HfTi5N6 (P-31m)

HfTi5N6 was modelled from HfMo5N6 (P-31m; itself made from MoN by substitution) by replacing Mo by Ti.

We optimised the atoms and lattice with plane-wave PBE, keeping the symmetry. We then ran r2SCAN+SOC on the result. For comparison we relaxed it with the machine-learned potential MACE-MPA-0.

Computing times, on virtual CPUs of a shared Intel Xeon (Granite Rapids) server
Method | k-points | One run
PBE | 8×8×6 | 74 s on 1 CPU
r2SCAN+SOC | 8×8×6 | 8.1 min on 2 CPUs
MACE-MPA-0 | n/a | under 1 s on 1 CPU
One run is the wall time to compute the 12-atom cell from scratch, at fixed geometry with those k-points, plus any analysis of its bands, orbitals and charges, which differs between methods.

The density of states is a broadened average over interpolated bands, and can be 20% or more from the value at the Fermi level itself.

Method | Formation energy (eV/atom) | Volume per atom (Å³) | Bulk modulus (GPa) | Density of states within 0.4 eV of E_F (states/eV per atom)
PBE | −1.437 | 10.35 | n/a | 0.47
r2SCAN+SOC | n/a | n/a | n/a | 0.42
MACE-MPA-0 | −1.504 | 10.25 | 270 | n/a

It has no band gap in PBE, and the states at the Fermi level are mainly Ti d.

At 0 K, MACE-MPA-0 finds no imaginary vibration at the zone centre.

{"space_group": "P-31m (No. 162)", "abc_angstrom": [5.214, 5.214, 5.275], "angles": [90, 90, 120], "sites": [["N", "6k", 0, 0.3386, 0.245], ["Ti", "1a", 0, 0, 0], ["Ti", "2c", 0.3333, 0.6667, 0], ["Ti", "2d", 0.3333, 0.6667, 0.5], ["Hf", "1b", 0, 0, 0.5]]}